Relaxed structures: InBN2

Hydrostatic pressure was applied to InBN2. The atoms and the lattice relaxed at each pressure.

InBN2 (P-4m2), relaxed in MS-B86bl (VASP):
{"group": "P-4m2", "cell": {"a": 2.934, "c": 4.703}, "sites": [["B", "1c", 0.5, 0.5, 0.5], ["In", "1a", 0, 0, 0], ["N", "2g", 0, 0.5, 0.6719]]}

InBN2 (P-4m2), at 1.5 GPa, relaxed in MS-B86bl (VASP):
{"group": "P-4m2", "cell": {"a": 2.926, "c": 4.696}, "sites": [["B", "1c", 0.5, 0.5, 0.5], ["In", "1a", 0, 0, 0], ["N", "2g", 0, 0.5, 0.6717]]}

InBN2 (P-4m2), at 3 GPa, relaxed in MS-B86bl (VASP):
{"group": "P-4m2", "cell": {"a": 2.918, "c": 4.688}, "sites": [["B", "1c", 0.5, 0.5, 0.5], ["In", "1a", 0, 0, 0], ["N", "2g", 0, 0.5, 0.6716]]}

InBN2 (P-4m2), at 4.5 GPa, relaxed in MS-B86bl (VASP):
{"group": "P-4m2", "cell": {"a": 2.911, "c": 4.681}, "sites": [["B", "1c", 0.5, 0.5, 0.5], ["In", "1a", 0, 0, 0], ["N", "2g", 0, 0.5, 0.6715]]}
